Relaxed structures: HfNiSi

In HfNiSi, every Ni atom was replaced by Ti or Pt. Each began in the structure of HfNiSi, and the atoms and the lattice relaxed within its symmetry.

HfNiSi (F-43m), relaxed in LDA (Quantum ESPRESSO):
{"group": "F-43m", "cell": {"a": 5.677}, "sites": [["Hf", "4c", 0.25, 0.25, 0.25], ["Ni", "4a", 0, 0, 0], ["Si", "4d", 0.25, 0.25, 0.75]]}

HfTiSi (F-43m), spin-polarized, unstable to distortion according to a learned potential, relaxed in PBEsol (VASP):
{"group": "F-43m", "cell": {"a": 6.22}, "sites": [["Hf", "4c", 0.25, 0.25, 0.25], ["Si", "4d", 0.25, 0.25, 0.75], ["Ti", "4a", 0, 0, 0]]}

HfTiSi (F-43m), spin-polarized, unstable to distortion according to a learned potential, relaxed in LDA (Quantum ESPRESSO) (doubtful):
{"group": "F-43m", "cell": {"a": 6.115}, "sites": [["Hf", "4c", 0.25, 0.25, 0.25], ["Si", "4d", 0.25, 0.25, 0.75], ["Ti", "4a", 0, 0, 0]]}

HfPtSi (F-43m), relaxed in LDA (Quantum ESPRESSO):
{"group": "F-43m", "cell": {"a": 5.998}, "sites": [["Hf", "4c", 0.25, 0.25, 0.25], ["Pt", "4a", 0, 0, 0], ["Si", "4d", 0.25, 0.25, 0.75]]}

HfPtSi (F-43m), held on the lattice of HfNiSi, relaxed in PBEsol (VASP):
{"group": "F-43m", "cell": {"a": 5.72}, "sites": [["Hf", "4c", 0.25, 0.25, 0.25], ["Pt", "4a", 0, 0, 0], ["Si", "4d", 0.25, 0.25, 0.75]]}

HfPtSi (F-43m), held on the lattice of HfNiSi, relaxed in LDA (Quantum ESPRESSO):
{"group": "F-43m", "cell": {"a": 5.677}, "sites": [["Hf", "4c", 0.25, 0.25, 0.25], ["Pt", "4a", 0, 0, 0], ["Si", "4d", 0.25, 0.25, 0.75]]}
